Relaxed structures: NiPd7B4

A uniaxial stress strained NiPd7B4 along [001]. Positive strain is tensile. Indices refer to the conventional cell of the ordered crystal (Cm). The atoms and the rest of the lattice relaxed, so that the only stress is the imposed one.

NiPd7B4 (Cm), -0.8% uniaxial strain along [001], relaxed in r2SCAN (VASP):
{"group": "Cm", "cell": {"a": 9.359, "b": 6.276, "c": 6.775, "beta": 131.91}, "sites": [["B", "2a", 0.0033, 0.5, 0.0095], ["B", "2a", 0.4969, 0.5, 0.9809], ["B", "4b", 0.4983, 0.2571, 0.5075], ["Ni", "2a", 0.4555, 0.5, 0.65], ["Pd", "2a", 0.0382, 0, 0.3366], ["Pd", "2a", 0.0566, 0.5, 0.3611], ["Pd", "2a", 0.4513, 0, 0.6557], ["Pd", "4b", 0.2007, 0.2487, 0.155], ["Pd", "4b", 0.3001, 0.2485, 0.8407]]}

NiPd7B4 (Cm), -0.8% uniaxial strain along [001], relaxed in PBEsol (GPAW):
{"group": "Cm", "cell": {"a": 9.331, "b": 6.218, "c": 6.738, "beta": 132.15}, "sites": [["B", "2a", 0.0038, 0.5, 0.0095], ["B", "2a", 0.4962, 0.5, 0.9816], ["B", "4b", 0.4984, 0.2566, 0.5067], ["Ni", "2a", 0.4536, 0.5, 0.649], ["Pd", "2a", 0.0401, 0, 0.3377], ["Pd", "2a", 0.0587, 0.5, 0.3625], ["Pd", "2a", 0.4498, 0, 0.6544], ["Pd", "4b", 0.2013, 0.2484, 0.1537], ["Pd", "4b", 0.2993, 0.248, 0.8423]]}

NiPd7B4 (Cm), -1.6% uniaxial strain along [001], relaxed in r2SCAN (VASP):
{"group": "Cm", "cell": {"a": 9.368, "b": 6.301, "c": 6.72, "beta": 131.87}, "sites": [["B", "2a", 0.0035, 0.5, 0.0093], ["B", "2a", 0.4969, 0.5, 0.9812], ["B", "4b", 0.4985, 0.2571, 0.5079], ["Ni", "2a", 0.4545, 0.5, 0.6488], ["Pd", "2a", 0.0385, 0, 0.3375], ["Pd", "2a", 0.057, 0.5, 0.3618], ["Pd", "2a", 0.4504, 0, 0.6542], ["Pd", "4b", 0.2003, 0.2487, 0.1547], ["Pd", "4b", 0.3008, 0.2485, 0.8409]]}

NiPd7B4 (Cm), -1.6% uniaxial strain along [001], relaxed in PBEsol (GPAW):
{"group": "Cm", "cell": {"a": 9.339, "b": 6.246, "c": 6.684, "beta": 132.11}, "sites": [["B", "2a", 0.004, 0.5, 0.0093], ["B", "2a", 0.4962, 0.5, 0.9818], ["B", "4b", 0.4986, 0.2565, 0.5072], ["Ni", "2a", 0.4527, 0.5, 0.6477], ["Pd", "2a", 0.0404, 0, 0.3388], ["Pd", "2a", 0.0591, 0.5, 0.3633], ["Pd", "2a", 0.4488, 0, 0.6528], ["Pd", "4b", 0.2008, 0.2484, 0.1533], ["Pd", "4b", 0.3001, 0.248, 0.8426]]}

NiPd7B4 (Cm), -2.4% uniaxial strain along [001], relaxed in r2SCAN (VASP):
{"group": "Cm", "cell": {"a": 9.38, "b": 6.326, "c": 6.665, "beta": 131.83}, "sites": [["B", "2a", 0.0037, 0.5, 0.0093], ["B", "2a", 0.497, 0.5, 0.9815], ["B", "4b", 0.4987, 0.2571, 0.5084], ["Ni", "2a", 0.4533, 0.5, 0.6474], ["Pd", "2a", 0.039, 0, 0.3386], ["Pd", "2a", 0.0576, 0.5, 0.3629], ["Pd", "2a", 0.4491, 0, 0.6523], ["Pd", "4b", 0.1998, 0.2488, 0.1543], ["Pd", "4b", 0.3016, 0.2485, 0.8413]]}

NiPd7B4 (Cm), -2.4% uniaxial strain along [001], relaxed in PBEsol (GPAW):
{"group": "Cm", "cell": {"a": 9.356, "b": 6.273, "c": 6.63, "beta": 132.12}, "sites": [["B", "2a", 0.0043, 0.5, 0.0093], ["B", "2a", 0.4962, 0.5, 0.9819], ["B", "4b", 0.4988, 0.2565, 0.5078], ["Ni", "2a", 0.4515, 0.5, 0.646], ["Pd", "2a", 0.0408, 0, 0.34], ["Pd", "2a", 0.0596, 0.5, 0.3645], ["Pd", "2a", 0.4476, 0, 0.6509], ["Pd", "4b", 0.2002, 0.2484, 0.1527], ["Pd", "4b", 0.301, 0.2479, 0.8432]]}

NiPd7B4 (Cm), -2.4% uniaxial strain along [001], other dimensions held, relaxed in r2SCAN (VASP):
{"group": "Cm", "cell": {"a": 9.257, "b": 6.251, "c": 6.666, "beta": 131.31}, "sites": [["B", "2a", 0.0033, 0.5, 0.0095], ["B", "2a", 0.4974, 0.5, 0.9811], ["B", "4b", 0.4984, 0.2572, 0.5079], ["Ni", "2a", 0.4523, 0.5, 0.6477], ["Pd", "2a", 0.0398, 0, 0.3373], ["Pd", "2a", 0.0591, 0.5, 0.3631], ["Pd", "2a", 0.4491, 0, 0.654], ["Pd", "4b", 0.2015, 0.2488, 0.1551], ["Pd", "4b", 0.2997, 0.2487, 0.8406]]}

NiPd7B4 (Cm), -2.4% uniaxial strain along [001], other dimensions held, relaxed in PBEsol (GPAW):
{"group": "Cm", "cell": {"a": 9.226, "b": 6.192, "c": 6.63, "beta": 131.52}, "sites": [["B", "2a", 0.0036, 0.5, 0.0094], ["B", "2a", 0.4968, 0.5, 0.9819], ["B", "4b", 0.4984, 0.2567, 0.5072], ["Ni", "2a", 0.4509, 0.5, 0.6471], ["Pd", "2a", 0.0415, 0, 0.3384], ["Pd", "2a", 0.0607, 0.5, 0.364], ["Pd", "2a", 0.4477, 0, 0.653], ["Pd", "4b", 0.2021, 0.2486, 0.1541], ["Pd", "4b", 0.2989, 0.2483, 0.8418]]}
